Relaxed structures: PtAgCu2

In PtAgCu2, every Pt atom was replaced by Rh or Au. Each began in the structure of PtAgCu2, and the atoms and the lattice relaxed within its symmetry.

PtAgCu2 (I4/mmm), relaxed in rev-vdW-DF2 (VASP):
{"group": "I4/mmm", "cell": {"a": 4.038, "c": 6.855}, "sites": [["Ag", "2b", 0, 0, 0.5], ["Cu", "4d", 0, 0.5, 0.25], ["Pt", "2a", 0, 0, 0]]}

PtAgCu2 (I4/mmm), relaxed in r2SCAN+D3(BJ) (our DFT code):
{"group": "I4/mmm", "cell": {"a": 4.023, "c": 6.692}, "sites": [["Ag", "2b", 0, 0, 0.5], ["Cu", "4d", 0, 0.5, 0.25], ["Pt", "2a", 0, 0, 0]]}

RhAgCu2 (Fm-3m), relaxed in PBEsol (our DFT code):
{"group": "Fm-3m", "cell": {"a": 5.957}, "sites": [["Ag", "4b", 0, 0, 0.5], ["Cu", "8c", 0.25, 0.25, 0.25], ["Rh", "4a", 0, 0, 0]]}

RhAgCu2 (Fm-3m), relaxed in rev-vdW-DF2 (VASP):
{"group": "Fm-3m", "cell": {"a": 6.016}, "sites": [["Ag", "4b", 0, 0, 0.5], ["Cu", "8c", 0.25, 0.25, 0.25], ["Rh", "4a", 0, 0, 0]]}

RhAgCu2 (Fm-3m), relaxed in r2SCAN+D3(BJ) (our DFT code):
{"group": "Fm-3m", "cell": {"a": 5.951}, "sites": [["Ag", "4b", 0, 0, 0.5], ["Cu", "8c", 0.25, 0.25, 0.25], ["Rh", "4a", 0, 0, 0]]}

AuAgCu2 (I4/mmm), relaxed in PBEsol (our DFT code):
{"group": "I4/mmm", "cell": {"a": 4.001, "c": 7.054}, "sites": [["Ag", "2b", 0, 0, 0.5], ["Au", "2a", 0, 0, 0], ["Cu", "4d", 0, 0.5, 0.25]]}

AuAgCu2 (I4/mmm), relaxed in rev-vdW-DF2 (VASP):
{"group": "I4/mmm", "cell": {"a": 4.052, "c": 7.107}, "sites": [["Ag", "2b", 0, 0, 0.5], ["Au", "2a", 0, 0, 0], ["Cu", "4d", 0, 0.5, 0.25]]}

AuAgCu2 (I4/mmm), relaxed in r2SCAN+D3(BJ) (our DFT code):
{"group": "I4/mmm", "cell": {"a": 4.023, "c": 6.988}, "sites": [["Ag", "2b", 0, 0, 0.5], ["Au", "2a", 0, 0, 0], ["Cu", "4d", 0, 0.5, 0.25]]}
